Relaxed structures: Ba2Ag3GaAl4

The amount of Cu in Ba2Ag3GaAl4 was varied, by putting it in place of one Ag atom (5-fold site) in cells of 50 and 20 atoms. In each cell the atoms and the lattice relaxed.

Ba2Ag3GaAl4 (P-4m2), relaxed in PBEsol (our DFT code):
{"group": "P-4m2", "cell": {"a": 4.552, "c": 10.924}, "sites": [["Ag", "1a", 0, 0, 0], ["Ag", "2g", 0, 0.5, 0.6263], ["Al", "1c", 0.5, 0.5, 0.5], ["Al", "1d", 0, 0, 0.5], ["Al", "2g", 0, 0.5, 0.8719], ["Ba", "2g", 0, 0.5, 0.2473], ["Ga", "1b", 0.5, 0.5, 0]]}

Ba2Ag3GaAl4 (P-4m2), relaxed in OFR2 (VASP):
{"group": "P-4m2", "cell": {"a": 4.551, "c": 11.008}, "sites": [["Ag", "1a", 0, 0, 0], ["Ag", "2g", 0, 0.5, 0.6265], ["Al", "1c", 0.5, 0.5, 0.5], ["Al", "1d", 0, 0, 0.5], ["Al", "2g", 0, 0.5, 0.8731], ["Ba", "2g", 0, 0.5, 0.2471], ["Ga", "1b", 0.5, 0.5, 0]]}

Ba2Ag3GaAl4 (P-4m2), relaxed in HSE06 (our DFT code):
{"group": "P-4m2", "cell": {"a": 4.574, "c": 11.312}, "sites": [["Ag", "1a", 0, 0, 0], ["Ag", "2g", 0, 0.5, 0.627], ["Al", "1c", 0.5, 0.5, 0.5], ["Al", "1d", 0, 0, 0.5], ["Al", "2g", 0, 0.5, 0.8732], ["Ba", "2g", 0, 0.5, 0.248], ["Ga", "1b", 0.5, 0.5, 0]]}

Ba2Ag3GaAl4 (P-4m2), relaxed in HISS (our DFT code):
{"group": "P-4m2", "cell": {"a": 4.564, "c": 11.341}, "sites": [["Ag", "1a", 0, 0, 0], ["Ag", "2g", 0, 0.5, 0.6277], ["Al", "1c", 0.5, 0.5, 0.5], ["Al", "1d", 0, 0, 0.5], ["Al", "2g", 0, 0.5, 0.8741], ["Ba", "2g", 0, 0.5, 0.2477], ["Ga", "1b", 0.5, 0.5, 0]]}

Ba2Ag3GaAl4 (P-4m2), relaxed in rev-vdW-DF2 (CP2K):
{"group": "P-4m2", "cell": {"a": 4.626, "c": 11.111}, "sites": [["Ag", "1a", 0, 0, 0], ["Ag", "2g", 0, 0.5, 0.6268], ["Al", "1c", 0.5, 0.5, 0.5], ["Al", "1d", 0, 0, 0.5], ["Al", "2g", 0, 0.5, 0.873], ["Ba", "2g", 0, 0.5, 0.2471], ["Ga", "1b", 0.5, 0.5, 0]]}

Cu substituting for Ag (5-fold site) in Ba2Ag3GaAl4 (P-4m2), 6.67% Cu, relaxed in r2SCAN (our DFT code):
50
Lattice="9.1874 -4.5982 0 -4.5848 -9.1785 0 0 0 -11.0614" pbc="T T T"
Ga 2.276 -6.86 -11.06
Ag 0.041 -4.578 -11.056
Ag 4.558 -4.607 -11.056
Ga 2.323 -2.326 -11.06
Al -2.285 -9.198 -9.69
Al 2.299 -9.166 -9.69
Al -2.269 -4.587 -9.692
Al 6.868 -4.599 -9.692
Al 2.3 -4.593 -9.63
Ba 4.601 -11.481 -8.375
Ba 0.056 -11.473 -8.304
Ba -0.042 -6.891 -8.304
Ba 4.603 -6.936 -8.314
Ba -0.004 -2.249 -8.314
Ag -2.303 -9.177 -6.901
Ag 2.317 -9.187 -6.901
Ag -2.294 -4.601 -6.901
Ag 2.3 -4.593 -6.946
Ag 6.893 -4.584 -6.901
Al 4.594 -13.584 -5.455
Al 2.497 -11.473 -5.454
Al 4.607 -9.379 -5.455
Al 0.007 -9.182 -5.522
Al -2.483 -6.891 -5.454
Al 2.261 -6.862 -5.535
Al 6.893 -6.892 -5.525
Al 4.569 -4.643 -5.533
Al 0.03 -4.543 -5.533
Al 2.338 -2.323 -5.535
Ag 0.074 -11.501 -4.179
Ag 4.577 -6.958 -4.174
Ag -0.06 -6.863 -4.179
Ag 0.022 -2.227 -4.174
Cu 4.601 -11.481 -4.073
Ba 2.3 -4.593 -2.751
Ba -2.273 -9.195 -2.743
Ba 2.287 -9.169 -2.743
Ba -2.278 -4.566 -2.738
Ba 6.877 -4.619 -2.738
Al 4.601 -11.481 -1.527
Al -0.022 -6.871 -1.397
Al 4.583 -6.918 -1.378
Al 0.016 -2.268 -1.378
Al 4.621 -2.314 -1.397
Ag 4.596 -13.723 -0.025
Ga 2.344 -11.474 -0.03
Ag 0.007 -9.182 -0.004
Ag 4.606 -9.24 -0.025
Ga -2.33 -6.89 -0.03
Ga 6.893 -6.892 -0.002

Cu substituting for Ag (5-fold site) in Ba2Ag3GaAl4 (P-4m2), 6.67% Cu, relaxed in PBEsol (our DFT code):
50
Lattice="9.1077 -4.5576 0 -4.5457 -9.0988 0 0 0 -10.8562" pbc="T T T"
Ag 4.526 -4.565 -10.853
Ag 0.033 -4.54 -10.853
Al -2.265 -9.114 -9.477
Al 2.278 -9.09 -9.477
Al 6.814 -4.558 -9.48
Al -2.255 -4.547 -9.48
Al 2.279 -4.553 -9.432
Ba 0.046 -11.376 -8.15
Ba 4.56 -11.381 -8.21
Ba 4.56 -6.868 -8.161
Ba -0.033 -6.828 -8.15
Ba -0.001 -2.238 -8.161
Ag -2.282 -9.09 -6.784
Ag 2.295 -9.114 -6.784
Ag 6.826 -9.116 -6.785
Ag 2.279 -4.553 -6.797
Ag 6.841 -4.547 -6.785
Al 4.56 -13.498 -5.357
Al 2.442 -11.38 -5.357
Al 4.561 -9.264 -5.357
Al 0.007 -9.102 -5.422
Al -2.429 -6.824 -5.357
Al 2.25 -6.824 -5.428
Al 6.833 -6.831 -5.425
Al 4.551 -4.594 -5.427
Al 0.008 -4.511 -5.427
Al 2.308 -2.281 -5.428
Ag 0.065 -11.397 -4.092
Ag 4.542 -6.889 -4.085
Ag -0.051 -6.807 -4.092
Ag 0.017 -2.216 -4.085
Cu 4.56 -11.381 -4.018
Ba -2.256 -9.109 -2.69
Ba 2.269 -9.095 -2.69
Ba 2.279 -4.553 -2.702
Ba 6.822 -4.575 -2.686
Ba -2.263 -4.53 -2.686
Al 4.56 -11.381 -1.519
Al 4.544 -6.854 -1.388
Al -0.019 -6.814 -1.402
Al 0.014 -2.252 -1.388
Al 4.577 -2.292 -1.402
Ag 4.558 -13.61 -0.023
Ga 2.321 -11.376 -0.027
Ag 4.563 -9.152 -0.023
Ag 0.007 -9.102 -0.004
Ga -2.308 -6.829 -0.027
Ga 2.26 -6.804 -0.001
Ga 6.833 -6.831 -0.004
Ga 2.299 -2.301 -0.001

Cu substituting for Ag (5-fold site) in Ba2Ag3GaAl4 (P-4m2), 6.67% Cu, relaxed in HSE06 (our DFT code):
50
Lattice="9.1899 -4.5992 0 -4.5848 -9.1781 0 0 0 -11.1558" pbc="T T T"
Al -2.269 -4.585 -9.752
Al 6.87 -4.601 -9.752
Al -2.281 -9.197 -9.748
Al 2.297 -9.167 -9.748
Al 2.301 -4.593 -9.718
Ba 0.055 -11.472 -8.364
Ba 4.603 -11.482 -8.44
Ba -0.038 -6.893 -8.364
Ba 4.606 -6.933 -8.378
Ba -0.005 -2.253 -8.378
Ag -2.309 -9.183 -6.957
Ag 2.325 -9.181 -6.957
Ag -2.288 -4.604 -6.959
Ag 2.301 -4.593 -7.039
Ag 6.889 -4.582 -6.959
Al 0.008 -9.182 -5.569
Al 6.896 -6.893 -5.572
Al 2.26 -6.842 -5.583
Al 4.55 -4.647 -5.582
Al 0.051 -4.539 -5.582
Al 2.341 -2.344 -5.583
Al 4.589 -13.577 -5.499
Al 2.506 -11.468 -5.498
Al 4.617 -9.386 -5.499
Al -2.49 -6.896 -5.498
Ag 0.079 -11.502 -4.218
Ag 4.579 -6.962 -4.213
Ag -0.063 -6.862 -4.218
Ag 0.022 -2.224 -4.213
Cu 4.603 -11.482 -4.072
Ba -2.278 -9.194 -2.777
Ba 2.294 -9.17 -2.777
Ba -2.279 -4.571 -2.77
Ba 2.301 -4.593 -2.777
Ba 6.88 -4.615 -2.77
Al 4.603 -11.482 -1.516
Al 0.033 -11.487 -1.439
Al -0.017 -6.878 -1.439
Al 4.589 -6.915 -1.417
Al 0.012 -2.272 -1.417
Ag 4.601 -13.739 -0.019
Ga 2.328 -11.475 -0.022
Ag 0.008 -9.182 -0.006
Ag 4.605 -9.225 -0.019
Ga -2.312 -6.889 -0.022
Ga 2.28 -6.871 -0.006
Ga 6.896 -6.893 -0.004
Ag 0.032 -4.586 -0.001
Ag 4.569 -4.6 -0.001
Ga 2.321 -2.315 -0.006

Cu substituting for Ag (5-fold site) in Ba2Ag3GaAl4 (P-4m2), 6.67% Cu, relaxed in HISS (our DFT code):
50
Lattice="9.1635 -4.5865 0 -4.5704 -9.1503 0 0 0 -11.2036" pbc="T T T"
Al -2.27 -9.17 -9.788
Al 2.288 -9.14 -9.788
Al -2.267 -4.571 -9.798
Al 2.294 -4.58 -9.799
Al 6.856 -4.588 -9.798
Ba 4.591 -11.448 -8.47
Ba 0.061 -11.435 -8.399
Ba -0.043 -6.875 -8.399
Ba 4.596 -6.916 -8.417
Ba -0.008 -2.243 -8.417
Ag 2.294 -4.58 -7.137
Ag -2.307 -9.171 -6.976
Ag 2.325 -9.139 -6.976
Ag -2.265 -4.594 -6.982
Ag 6.854 -4.566 -6.982
Al 0.009 -9.155 -5.591
Al 6.876 -6.873 -5.594
Al 2.246 -6.775 -5.609
Al 4.493 -4.64 -5.609
Al 0.096 -4.52 -5.609
Al 2.342 -2.384 -5.609
Al 4.561 -13.52 -5.516
Al 2.517 -11.423 -5.515
Al 4.621 -9.376 -5.516
Al -2.499 -6.887 -5.515
Ag 0.083 -11.471 -4.237
Ag 4.564 -6.943 -4.232
Ag -0.065 -6.838 -4.237
Ag 0.024 -2.217 -4.232
Cu 4.591 -11.448 -4.065
Ba -2.273 -9.175 -2.796
Ba 2.291 -9.135 -2.796
Ba -2.266 -4.556 -2.785
Ba 2.294 -4.58 -2.762
Ba 6.854 -4.603 -2.785
Al 4.591 -11.448 -1.518
Al 0.039 -11.441 -1.444
Al -0.021 -6.869 -1.444
Al 4.579 -6.9 -1.411
Al 0.01 -2.26 -1.411
Ag 4.593 -13.691 -0.016
Ga 2.324 -11.439 -0.019
Ag 0.009 -9.155 -0.005
Ag 4.589 -9.205 -0.016
Ga -2.306 -6.871 -0.019
Ga 2.27 -6.866 -0.012
Ga 6.876 -6.873 -0.001
Ag 0.017 -4.58 -0.006
Ag 4.571 -4.58 -0.006
Ga 2.318 -2.293 -0.012

Cu substituting for Ag (5-fold site) in Ba2Ag3GaAl4 (P-4m2), 16.7% Cu, relaxed in r2SCAN (our DFT code) (doubtful):
20
Lattice="-4.5785 4.5724 0 -4.5785 -4.5724 0 4.5785 0 11.1593" pbc="T T T"
Ag -4.579 0.194 0.024
Ga -6.677 2.286 0.011
Ga -2.481 2.286 0.011
Ag -4.579 4.379 0.024
Al -6.868 0 1.409
Al -2.289 0 1.409
Ba -4.579 -2.286 2.65
Ba -4.579 2.286 2.97
Ag -6.868 0 4.198
Ag -2.289 0 4.198
Al -2.567 -2.286 5.603
Al -4.579 -0.273 5.609
Al 0 0.273 5.609
Al -2.012 2.286 5.603
Ag 0 -2.286 6.559
Cu 0 2.286 7.069
Ba -2.289 0 8.36
Ba 2.289 0 8.36
Al 0 2.286 9.532
Al 0 -2.286 10.067

Cu substituting for Ag (5-fold site) in Ba2Ag3GaAl4 (P-4m2), 16.7% Cu, relaxed in PBEsol (our DFT code) (doubtful: this method may have relaxed the cell to another structure than the given one):
20
Lattice="-4.5384 4.5358 0 -4.5384 -4.5358 0 4.5384 0 10.8266" pbc="T T T"
Al -6.808 0 1.4
Al -2.269 0 1.4
Ba -4.538 -2.268 2.591
Ba -4.538 2.268 2.813
Ag -6.808 0 4.081
Ag -2.269 0 4.081
Al -2.456 -2.268 5.468
Al -4.538 -0.183 5.473
Al 0 0.183 5.473
Al -2.083 2.268 5.468
Ag 0 -2.268 6.633
Cu 0 2.268 6.822
Ba -2.269 0 8.124
Ba 2.269 0 8.124
Al 0 2.268 9.282
Al 0 -2.268 9.446
Ag 0 0.081 10.813
Ga -2.189 2.268 10.807
Ga 2.189 2.268 10.807
Ag 0 4.455 10.813

Cu substituting for Ag (5-fold site) in Ba2Ag3GaAl4 (P-4m2), 16.7% Cu, relaxed in OFR2 (VASP) (doubtful: this method may have relaxed the cell to another structure than the given one):
20
Lattice="-4.5454 4.5432 0 -4.5454 -4.5432 0 4.5454 0 10.893" pbc="T T T"
Al -6.818 0 1.396
Al -2.273 0 1.396
Ba -4.545 -2.272 2.59
Ba -4.545 2.272 2.85
Ag -6.818 0 4.106
Ag -2.273 0 4.106
Al -2.492 -2.272 5.489
Al -4.545 -0.214 5.496
Al 0 0.214 5.496
Al -2.053 2.272 5.489
Ag 0 -2.272 6.624
Cu 0 2.272 6.882
Ba -2.273 0 8.173
Ba 2.273 0 8.173
Al 0 2.272 9.344
Al 0 -2.272 9.567
Ag 0 0.109 10.887
Ga -2.171 2.272 10.883
Ga 2.171 2.272 10.883
Ag 0 4.435 10.887

Cu substituting for Ag (5-fold site) in Ba2Ag3GaAl4 (P-4m2), 16.7% Cu, relaxed in HSE06 (our DFT code) (doubtful: the cells may differ in a second way, such as a distortion that only some of them made, so their differences needn't come from the stated change):
20
Lattice="-4.5908 4.587 0 -4.5908 -4.587 0 4.5908 0 11.2172" pbc="T T T"
Ag -4.591 0.195 0.028
Ga -6.699 2.293 0.017
Ga -2.482 2.293 0.017
Ag -4.591 4.392 0.028
Al -6.886 0 1.433
Al -2.295 0 1.433
Ba -4.591 -2.293 2.668
Ba -4.591 2.293 2.98
Ag -6.886 0 4.219
Ag -2.295 0 4.219
Al -2.584 -2.293 5.622
Al -4.591 -0.285 5.63
Al 0 0.285 5.63
Al -2.007 2.293 5.622
Ag 0 -2.293 6.569
Cu 0 2.293 7.123
Ba -2.295 0 8.396
Ba 2.295 0 8.396
Al 0 2.293 9.587
Al 0 -2.293 10.12

Cu substituting for Ag (5-fold site) in Ba2Ag3GaAl4 (P-4m2), 16.7% Cu, relaxed in HISS (our DFT code) (doubtful: the cells may differ in a second way, such as a distortion that only some of them made, so their differences needn't come from the stated change):
20
Lattice="-4.5768 4.5746 0 -4.5768 -4.5746 0 4.5768 0 11.3294" pbc="T T T"
Ag -4.577 0.236 0.042
Ga -6.643 2.287 0.021
Ga -2.51 2.287 0.021
Ag -4.577 4.339 0.042
Al -6.865 0 1.428
Al -2.288 0 1.428
Ba -4.577 -2.287 2.708
Ba -4.577 2.287 3.014
Ag -6.865 0 4.253
Ag -2.288 0 4.253
Al -2.603 -2.287 5.675
Al -4.577 -0.312 5.685
Al 0 0.312 5.685
Al -1.974 2.287 5.675
Ag 0 -2.287 6.498
Cu 0 2.287 7.219
Ba -2.288 0 8.475
Ba 2.288 0 8.475
Al 0 2.287 9.669
Al 0 -2.287 10.37

Cu substituting for Ag (5-fold site) in Ba2Ag3GaAl4 (P-4m2), 16.7% Cu, relaxed in rev-vdW-DF2 (CP2K) (doubtful: this method may have relaxed the cell to another structure than the given one):
20
Lattice="-4.6204 4.6154 0 -4.6204 -4.6154 0 4.6204 0 10.9885" pbc="T T T"
Al -6.931 0 1.407
Al -2.31 0 1.407
Ba -4.62 -2.308 2.611
Ba -4.62 2.308 2.882
Ag -6.931 0 4.139
Ag -2.31 0 4.139
Al -2.525 -2.308 5.545
Al -2.095 2.308 5.545
Al -4.62 -0.211 5.551
Al 0 0.211 5.551
Ag 0 -2.308 6.716
Cu 0 2.308 6.929
Ba -2.31 0 8.251
Ba 2.31 0 8.251
Al 0 2.308 9.408
Al 0 -2.308 9.636
Ag 0 0.099 10.983
Ga -2.187 2.308 10.965
Ga 2.187 2.308 10.965
Ag 0 4.517 10.983
